Relaxed structures: Nb4SnC2P

In Nb4SnC2P, one Sn atom in 4 was replaced by Al, In or Bi. All runs used one cell of 32 atoms, in which the atoms and the lattice relaxed.

Nb4SnC2P (P-6m2), relaxed in r2SCAN+SOC:
{"group": "P-6m2", "cell": {"a": 3.28, "c": 12.713}, "sites": [["C", "2h", "1/3", "2/3", 0.2691], ["Nb", "2g", 0, 0, 0.3639], ["Nb", "2i", "2/3", "1/3", 0.1831], ["P", "1f", "2/3", "1/3", 0.5], ["Sn", "1a", 0, 0, 0]]}

Al substituting for Sn in Nb4SnC2P (P-6m2), 1 in 4, relaxed in r2SCAN:
{"group": "P-6m2", "cell": {"a": 6.52, "c": 12.723}, "sites": [["Al", "1a", 0, 0, 0], ["C", "2h", "1/3", "2/3", 0.268], ["C", "6n", 0.3322, 0.1661, 0.2682], ["Nb", "2g", 0, 0, 0.3634], ["Nb", "2i", "2/3", "1/3", 0.1824], ["Nb", "6n", 0.0008, 0.5004, 0.3635], ["Nb", "6n", 0.1661, 0.3321, 0.1801], ["P", "1f", "2/3", "1/3", 0.5], ["P", "3k", 0.1668, 0.3335, 0.5], ["Sn", "3j", 0.5008, 0.0016, 0]]}

Al substituting for Sn in Nb4SnC2P (P-6m2), 1 in 4, relaxed in PBEsol:
{"group": "P-6m2", "cell": {"a": 6.445, "c": 12.72}, "sites": [["Al", "1a", 0, 0, 0], ["C", "2h", "1/3", "2/3", 0.2681], ["C", "6n", 0.3325, 0.1663, 0.2683], ["Nb", "2g", 0, 0, 0.3633], ["Nb", "2i", "2/3", "1/3", 0.1816], ["Nb", "6n", 0.0007, 0.5004, 0.3634], ["Nb", "6n", 0.1663, 0.3325, 0.1799], ["P", "1f", "2/3", "1/3", 0.5], ["P", "3k", 0.1667, 0.3334, 0.5], ["Sn", "3j", 0.5005, 0.0009, 0]]}

Al substituting for Sn in Nb4SnC2P (P-6m2), 1 in 4, relaxed in r2SCAN+SOC:
{"group": "P-6m2", "cell": {"a": 6.522, "c": 12.715}, "sites": [["Al", "1a", 0, 0, 0], ["C", "2h", "1/3", "2/3", 0.2679], ["C", "6n", 0.3322, 0.1661, 0.2682], ["Nb", "2g", 0, 0, 0.3634], ["Nb", "2i", "2/3", "1/3", 0.1823], ["Nb", "6n", 0.0008, 0.5004, 0.3635], ["Nb", "6n", 0.1661, 0.3321, 0.18], ["P", "1f", "2/3", "1/3", 0.5], ["P", "3k", 0.1668, 0.3335, 0.5], ["Sn", "3j", 0.5008, 0.0017, 0]]}

In substituting for Sn in Nb4SnC2P (P-6m2), 1 in 4, relaxed in r2SCAN:
{"group": "P-6m2", "cell": {"a": 6.541, "c": 12.774}, "sites": [["C", "2h", "1/3", "2/3", 0.2704], ["C", "6n", 0.3332, 0.1666, 0.2694], ["In", "1a", 0, 0, 0], ["Nb", "2g", 0, 0, 0.3642], ["Nb", "2i", "2/3", "1/3", 0.1827], ["Nb", "6n", 0.0001, 0.5001, 0.3646], ["Nb", "6n", 0.1676, 0.3353, 0.1836], ["P", "1f", "2/3", "1/3", 0.5], ["P", "3k", 0.1665, 0.3331, 0.5], ["Sn", "3j", 0.0015, 0.5007, 0]]}

In substituting for Sn in Nb4SnC2P (P-6m2), 1 in 4, relaxed in PBEsol:
{"group": "P-6m2", "cell": {"a": 6.465, "c": 12.761}, "sites": [["C", "2h", "1/3", "2/3", 0.2703], ["C", "6n", 0.3332, 0.1666, 0.2693], ["In", "1a", 0, 0, 0], ["Nb", "2g", 0, 0, 0.364], ["Nb", "2i", "2/3", "1/3", 0.1821], ["Nb", "6n", 0, 0.5, 0.3644], ["Nb", "6n", 0.1676, 0.3351, 0.1829], ["P", "1f", "2/3", "1/3", 0.5], ["P", "3k", 0.1665, 0.333, 0.5], ["Sn", "3j", 0.0014, 0.5007, 0]]}

In substituting for Sn in Nb4SnC2P (P-6m2), 1 in 4, relaxed in r2SCAN+SOC:
{"group": "P-6m2", "cell": {"a": 6.543, "c": 12.763}, "sites": [["C", "2h", "1/3", "2/3", 0.2703], ["C", "6n", 0.3332, 0.1666, 0.2692], ["In", "1a", 0, 0, 0], ["Nb", "2g", 0, 0, 0.3641], ["Nb", "2i", "2/3", "1/3", 0.1826], ["Nb", "6n", 0.0001, 0.5001, 0.3645], ["Nb", "6n", 0.1677, 0.3353, 0.1834], ["P", "1f", "2/3", "1/3", 0.5], ["P", "3k", 0.1665, 0.333, 0.5], ["Sn", "3j", 0.0015, 0.5007, 0]]}

Bi substituting for Sn in Nb4SnC2P (P-6m2), 1 in 4, relaxed in r2SCAN:
{"group": "P-6m2", "cell": {"a": 6.582, "c": 12.725}, "sites": [["Bi", "1a", 0, 0, 0], ["C", "2h", "1/3", "2/3", 0.2694], ["C", "6n", 0.3344, 0.1672, 0.2699], ["Nb", "2g", 0, 0, 0.3641], ["Nb", "2i", "2/3", "1/3", 0.1839], ["Nb", "6n", 0.1671, 0.3342, 0.1855], ["Nb", "6n", 0.5002, 0.0004, 0.3643], ["P", "1f", "2/3", "1/3", 0.5], ["P", "3k", 0.1665, 0.333, 0.5], ["Sn", "3j", 0.0005, 0.5003, 0]]}

Bi substituting for Sn in Nb4SnC2P (P-6m2), 1 in 4, relaxed in PBEsol:
{"group": "P-6m2", "cell": {"a": 6.505, "c": 12.715}, "sites": [["Bi", "1a", 0, 0, 0], ["C", "2h", "1/3", "2/3", 0.2697], ["C", "6n", 0.3343, 0.1671, 0.27], ["Nb", "2g", 0, 0, 0.3641], ["Nb", "2i", "2/3", "1/3", 0.1834], ["Nb", "6n", 0.167, 0.3341, 0.1848], ["Nb", "6n", 0.5002, 0.0004, 0.3643], ["P", "1f", "2/3", "1/3", 0.5], ["P", "3k", 0.1665, 0.333, 0.5], ["Sn", "3j", 0.0003, 0.5002, 0]]}

Bi substituting for Sn in Nb4SnC2P (P-6m2), 1 in 4, relaxed in r2SCAN+SOC:
{"group": "P-6m2", "cell": {"a": 6.586, "c": 12.706}, "sites": [["Bi", "1a", 0, 0, 0], ["C", "2h", "1/3", "2/3", 0.2692], ["C", "6n", 0.3345, 0.1672, 0.2696], ["Nb", "2g", 0, 0, 0.364], ["Nb", "2i", "2/3", "1/3", 0.1836], ["Nb", "6n", 0.1672, 0.3343, 0.1853], ["Nb", "6n", 0.5002, 0.0005, 0.3642], ["P", "1f", "2/3", "1/3", 0.5], ["P", "3k", 0.1665, 0.333, 0.5], ["Sn", "3j", 0.0009, 0.5004, 0]]}
